Relaxed structures: Y4Au3Zn

In Y4Au3Zn, every Zn atom was replaced by Li or Cd. Each began in the structure of Y4Au3Zn, and the atoms and the lattice relaxed within its symmetry.

Y4Au3Zn (P4/mmm), relaxed in vdW-DF3-opt1 (Quantum ESPRESSO):
{"group": "P4/mmm", "cell": {"a": 3.558, "c": 14.07}, "sites": [["Au", "1c", 0.5, 0.5, 0], ["Au", "2h", 0.5, 0.5, 0.2542], ["Y", "2g", 0, 0, 0.1259], ["Y", "2g", 0, 0, 0.3774], ["Zn", "1d", 0.5, 0.5, 0.5]]}

Y4Au3Zn (P4/mmm), relaxed in AM05 (VASP):
{"group": "P4/mmm", "cell": {"a": 3.556, "c": 14.062}, "sites": [["Au", "1c", 0.5, 0.5, 0], ["Au", "2h", 0.5, 0.5, 0.2541], ["Y", "2g", 0, 0, 0.1256], ["Y", "2g", 0, 0, 0.3766], ["Zn", "1d", 0.5, 0.5, 0.5]]}

Y4Au3Zn (P4/mmm), relaxed in vdW-DF2 (SIESTA):
{"group": "P4/mmm", "cell": {"a": 3.66, "c": 14.456}, "sites": [["Au", "1c", 0.5, 0.5, 0], ["Au", "2h", 0.5, 0.5, 0.2517], ["Y", "2g", 0, 0, 0.1257], ["Y", "2g", 0, 0, 0.3777], ["Zn", "1d", 0.5, 0.5, 0.5]]}

Y4Au3Li (P4/mmm), relaxed in vdW-DF3-opt1 (Quantum ESPRESSO):
{"group": "P4/mmm", "cell": {"a": 3.601, "c": 14.164}, "sites": [["Au", "1c", 0.5, 0.5, 0], ["Au", "2h", 0.5, 0.5, 0.2536], ["Li", "1d", 0.5, 0.5, 0.5], ["Y", "2g", 0, 0, 0.1229], ["Y", "2g", 0, 0, 0.3665]]}

Y4Au3Li (P4/mmm), relaxed in AM05 (VASP):
{"group": "P4/mmm", "cell": {"a": 3.595, "c": 14.225}, "sites": [["Au", "1c", 0.5, 0.5, 0], ["Au", "2h", 0.5, 0.5, 0.2522], ["Li", "1d", 0.5, 0.5, 0.5], ["Y", "2g", 0, 0, 0.1222], ["Y", "2g", 0, 0, 0.3642]]}

Y4Au3Li (P4/mmm), relaxed in HSE06 (our DFT code):
{"group": "P4/mmm", "cell": {"a": 3.618, "c": 14.549}, "sites": [["Au", "1c", 0.5, 0.5, 0], ["Au", "2h", 0.5, 0.5, 0.2532], ["Li", "1d", 0.5, 0.5, 0.5], ["Y", "2g", 0, 0, 0.1225], ["Y", "2g", 0, 0, 0.3653]]}

Y4Au3Li (P4/mmm), relaxed in vdW-DF2 (SIESTA):
{"group": "P4/mmm", "cell": {"a": 3.69, "c": 14.456}, "sites": [["Au", "1c", 0.5, 0.5, 0], ["Au", "2h", 0.5, 0.5, 0.2527], ["Li", "1d", 0.5, 0.5, 0.5], ["Y", "2g", 0, 0, 0.124], ["Y", "2g", 0, 0, 0.3719]]}

Y4Au3Cd (P4/mmm), relaxed in PBEsol (our DFT code):
{"group": "P4/mmm", "cell": {"a": 3.576, "c": 14.419}, "sites": [["Au", "1c", 0.5, 0.5, 0], ["Au", "2h", 0.5, 0.5, 0.2483], ["Cd", "1d", 0.5, 0.5, 0.5], ["Y", "2g", 0, 0, 0.1216], ["Y", "2g", 0, 0, 0.3637]]}

Y4Au3Cd (P4/mmm), relaxed in vdW-DF3-opt1 (Quantum ESPRESSO):
{"group": "P4/mmm", "cell": {"a": 3.581, "c": 14.437}, "sites": [["Au", "1c", 0.5, 0.5, 0], ["Au", "2h", 0.5, 0.5, 0.2481], ["Cd", "1d", 0.5, 0.5, 0.5], ["Y", "2g", 0, 0, 0.1218], ["Y", "2g", 0, 0, 0.3641]]}

Y4Au3Cd (P4/mmm), relaxed in AM05 (VASP):
{"group": "P4/mmm", "cell": {"a": 3.576, "c": 14.435}, "sites": [["Au", "1c", 0.5, 0.5, 0], ["Au", "2h", 0.5, 0.5, 0.2479], ["Cd", "1d", 0.5, 0.5, 0.5], ["Y", "2g", 0, 0, 0.1215], ["Y", "2g", 0, 0, 0.3634]]}

Y4Au3Cd (P4/mmm), relaxed in r2SCAN+SOC (our DFT code):
{"group": "P4/mmm", "cell": {"a": 3.608, "c": 14.544}, "sites": [["Au", "1c", 0.5, 0.5, 0], ["Au", "2h", 0.5, 0.5, 0.2483], ["Cd", "1d", 0.5, 0.5, 0.5], ["Y", "2g", 0, 0, 0.1213], ["Y", "2g", 0, 0, 0.3627]]}

Y4Au3Cd (P4/mmm), relaxed in HSE06 (our DFT code):
{"group": "P4/mmm", "cell": {"a": 3.628, "c": 14.547}, "sites": [["Au", "1c", 0.5, 0.5, 0], ["Au", "2h", 0.5, 0.5, 0.2491], ["Cd", "1d", 0.5, 0.5, 0.5], ["Y", "2g", 0, 0, 0.1229], ["Y", "2g", 0, 0, 0.366]]}

Y4Au3Cd (P4/mmm), relaxed in vdW-DF2 (SIESTA):
{"group": "P4/mmm", "cell": {"a": 3.673, "c": 14.9}, "sites": [["Au", "1c", 0.5, 0.5, 0], ["Au", "2h", 0.5, 0.5, 0.2455], ["Cd", "1d", 0.5, 0.5, 0.5], ["Y", "2g", 0, 0, 0.1214], ["Y", "2g", 0, 0, 0.3638]]}

Y4Au3Cd (P4/mmm), held on the lattice of Y4Au3Zn, relaxed in r2SCAN (our DFT code):
{"group": "P4/mmm", "cell": {"a": 3.591, "c": 14.222}, "sites": [["Au", "1c", 0.5, 0.5, 0], ["Au", "2h", 0.5, 0.5, 0.249], ["Cd", "1d", 0.5, 0.5, 0.5], ["Y", "2g", 0, 0, 0.1219], ["Y", "2g", 0, 0, 0.3647]]}

Y4Au3Cd (P4/mmm), held on the lattice of Y4Au3Zn, relaxed in PBEsol (our DFT code):
{"group": "P4/mmm", "cell": {"a": 3.555, "c": 14.058}, "sites": [["Au", "1c", 0.5, 0.5, 0], ["Au", "2h", 0.5, 0.5, 0.2491], ["Cd", "1d", 0.5, 0.5, 0.5], ["Y", "2g", 0, 0, 0.1222], ["Y", "2g", 0, 0, 0.3656]]}

Y4Au3Cd (P4/mmm), held on the lattice of Y4Au3Zn, relaxed in vdW-DF3-opt1 (Quantum ESPRESSO):
{"group": "P4/mmm", "cell": {"a": 3.558, "c": 14.069}, "sites": [["Au", "1c", 0.5, 0.5, 0], ["Au", "2h", 0.5, 0.5, 0.2489], ["Cd", "1d", 0.5, 0.5, 0.5], ["Y", "2g", 0, 0, 0.1224], ["Y", "2g", 0, 0, 0.3659]]}

Y4Au3Cd (P4/mmm), held on the lattice of Y4Au3Zn, relaxed in AM05 (VASP):
{"group": "P4/mmm", "cell": {"a": 3.556, "c": 14.062}, "sites": [["Au", "1c", 0.5, 0.5, 0], ["Au", "2h", 0.5, 0.5, 0.2487], ["Cd", "1d", 0.5, 0.5, 0.5], ["Y", "2g", 0, 0, 0.1221], ["Y", "2g", 0, 0, 0.3653]]}

Y4Au3Cd (P4/mmm), held on the lattice of Y4Au3Zn, relaxed in HSE06 (our DFT code):
{"group": "P4/mmm", "cell": {"a": 3.597, "c": 14.314}, "sites": [["Au", "1c", 0.5, 0.5, 0], ["Au", "2h", 0.5, 0.5, 0.2495], ["Cd", "1d", 0.5, 0.5, 0.5], ["Y", "2g", 0, 0, 0.1232], ["Y", "2g", 0, 0, 0.3671]]}

Y4Au3Cd (P4/mmm), held on the lattice of Y4Au3Zn, relaxed in vdW-DF2 (SIESTA):
{"group": "P4/mmm", "cell": {"a": 3.66, "c": 14.454}, "sites": [["Au", "1c", 0.5, 0.5, 0], ["Au", "2h", 0.5, 0.5, 0.2477], ["Cd", "1d", 0.5, 0.5, 0.5], ["Y", "2g", 0, 0, 0.1225], ["Y", "2g", 0, 0, 0.3664]]}
